Relaxed structures: Cs2LiInBr6

One point defect at a time was put into Cs2LiInBr6: Cs vacancy; In interstitial; H interstitial. The perfect cell has 30 atoms. Its lattice was held, and the atoms relaxed.

A neutral Cs vacancy in Cs2LiInBr6 (Fm-3m), 30-atom cell, relaxed in PBE (Quantum ESPRESSO):
{"group": "I-4m2", "cell": {"a": 7.837, "c": 33.251}, "sites": [["Br", "4e", 0, 0, 0.0811], ["Br", "4e", 0, 0, 0.2523], ["Br", "4e", 0, 0, 0.4157], ["Br", "8g", 0.2467, 0.2467, 0], ["Br", "16j", 0.2432, 0.2483, 0.3352], ["Cs", "2c", 0, 0.5, 0.25], ["Cs", "4f", 0, 0.5, 0.0822], ["Cs", "4f", 0, 0.5, 0.5841], ["In", "2a", 0, 0, 0], ["In", "4e", 0, 0, 0.333], ["Li", "2b", 0, 0, 0.5], ["Li", "4e", 0, 0, 0.1736]]}

A neutral In interstitial in Cs2LiInBr6 (Fm-3m), 30-atom cell, spin-polarized, relaxed in PBE (Quantum ESPRESSO):
31
Lattice="-5.5418 -5.5418 0 -5.5418 5.5418 0 -5.5418 0 -16.6255" pbc="T T T"
Li -13.651 -1.252 -16.583
Br -8.144 -0.753 -16.62
Br -10.112 3.029 -16.618
Br -5.428 0.043 -13.708
Br -11.042 0.016 -13.637
Cs -8.241 -2.724 -13.443
Cs -8.215 2.658 -13.308
Li -5.438 0.008 -11.143
Br -10.997 -2.737 -10.922
Br -13.757 -0.012 -10.941
In -11.019 0.005 -10.915
Br -8.272 -0.012 -10.918
Br -11.02 2.748 -10.941
Br -5.483 0.007 -8.378
Cs -8.239 -2.767 -8.318
Br -11.015 0.018 -8.251
Cs -8.244 2.772 -8.307
Br -5.454 -2.728 -5.693
Br -8.214 -0.001 -5.677
In -5.476 0.016 -5.715
Br -2.729 0.004 -5.718
Br -5.477 2.758 -5.7
Li -10.988 0.019 -5.489
Cs -8.221 -2.858 -3.304
Cs -8.235 2.836 -3.19
Br -5.485 0.039 -2.993
Br -10.988 0.041 -2.922
In -5.556 -5.373 -0.005
Br -6.188 -2.639 -0.004
In -5.286 0.211 -0.005
Br -8.31 1.088 -0.011

A neutral H interstitial in Cs2LiInBr6 (Fm-3m), 30-atom cell, relaxed in PBE (Quantum ESPRESSO):
31
Lattice="-5.5418 -5.5418 0 -5.5418 5.5418 0 -5.5418 0 -16.6255" pbc="T T T"
Br -8.352 -0.003 -16.615
Cs -8.229 -2.757 -14.196
Cs -8.313 2.688 -14.131
Br -11.214 -0.103 -13.78
Br -5.278 0.035 -13.519
H -9.539 -5.358 -12.401
Br -8.367 -0.582 -11.164
Br -10.767 2.613 -11.152
In -10.992 -0.016 -11.144
Br -14.006 0.41 -11.083
Br -11.696 -2.654 -11.049
Li -5.968 0.324 -10.882
Br -11.238 0.01 -8.451
Br -5.632 -0.061 -8.35
Cs -8.407 -2.757 -8.168
Cs -8.462 2.777 -8.186
Br -5.622 2.725 -5.651
Br -5.637 -2.726 -5.59
Li -11.134 0.002 -5.605
Br -8.346 0.011 -5.61
In -5.615 0.005 -5.598
Br -2.89 -0.008 -5.639
Br -11.146 -0.029 -3.004
Br -5.576 0.022 -2.916
Cs -8.336 -2.783 -2.785
Cs -8.343 2.77 -2.788
In -11.043 -0.008 -0.252
Li -5.516 -0.016 -0.178
Br -8.226 -0.04 -0.065
Br -5.533 -2.723 -0.049
Br -5.505 2.691 -0.03
